Relaxed structures: LiCd5O3F5

Biaxial strain was applied to LiCd5O3F5 in the (0001) plane. Positive strain is tensile. Indices refer to the conventional cell of the ordered crystal (R3m). The atoms and the rest of the lattice relaxed, so that the only stress is the imposed one.

LiCd5O3F5 (R3m), -1% biaxial strain in the (0001) plane, relaxed in PBEsol (Quantum ESPRESSO):
{"group": "R3m", "cell": {"a": 6.63, "c": 16.291}, "sites": [["Cd", "3a", 0, 0, 0.3697], ["Cd", "3a", 0, 0, 0.9841], ["Cd", "9b", 0.0035, 0.5018, 0.8808], ["F", "3a", 0, 0, 0.125], ["F", "3a", 0, 0, 0.6309], ["F", "9b", 0.0186, 0.5093, 0.1294], ["Li", "3a", 0, 0, 0.7512], ["O", "9b", 0.1793, 0.3585, 0.9528]]}

LiCd5O3F5 (R3m), -0.5% biaxial strain in the (0001) plane, relaxed in PBEsol (Quantum ESPRESSO):
{"group": "R3m", "cell": {"a": 6.663, "c": 16.201}, "sites": [["Cd", "3a", 0, 0, 0.3698], ["Cd", "3a", 0, 0, 0.983], ["Cd", "9b", 0.0041, 0.502, 0.8809], ["F", "3a", 0, 0, 0.125], ["F", "3a", 0, 0, 0.6305], ["F", "9b", 0.0194, 0.5097, 0.1297], ["Li", "3a", 0, 0, 0.7512], ["O", "9b", 0.1792, 0.3585, 0.9529]]}

LiCd5O3F5 (R3m), +0.5% biaxial strain in the (0001) plane, relaxed in PBEsol (Quantum ESPRESSO):
{"group": "R3m", "cell": {"a": 6.73, "c": 16.02}, "sites": [["Cd", "3a", 0, 0, 0.37], ["Cd", "3a", 0, 0, 0.9812], ["Cd", "9b", 0.0051, 0.5025, 0.8811], ["F", "3a", 0, 0, 0.1249], ["F", "3a", 0, 0, 0.6298], ["F", "9b", 0.0211, 0.5105, 0.1303], ["Li", "3a", 0, 0, 0.7511], ["O", "9b", 0.1791, 0.3581, 0.9529]]}

LiCd5O3F5 (R3m), +1% biaxial strain in the (0001) plane, relaxed in PBEsol (Quantum ESPRESSO):
{"group": "R3m", "cell": {"a": 6.764, "c": 15.932}, "sites": [["Cd", "3a", 0, 0, 0.37], ["Cd", "3a", 0, 0, 0.9803], ["Cd", "9b", 0.0055, 0.5027, 0.8812], ["F", "3a", 0, 0, 0.1249], ["F", "3a", 0, 0, 0.6296], ["F", "9b", 0.0221, 0.511, 0.1306], ["Li", "3a", 0, 0, 0.7511], ["O", "9b", 0.179, 0.3579, 0.9529]]}

LiCd5O3F5 (R3m), +1% biaxial strain in the (0001) plane, other dimensions held, relaxed in PBEsol (Quantum ESPRESSO):
{"group": "R3m", "cell": {"a": 6.764, "c": 16.109}, "sites": [["Cd", "3a", 0, 0, 0.3696], ["Cd", "3a", 0, 0, 0.9811], ["Cd", "9b", 0.0056, 0.5028, 0.8814], ["F", "3a", 0, 0, 0.1249], ["F", "3a", 0, 0, 0.6296], ["F", "9b", 0.0249, 0.5124, 0.1308], ["Li", "3a", 0, 0, 0.7501], ["O", "9b", 0.179, 0.3581, 0.9528]]}
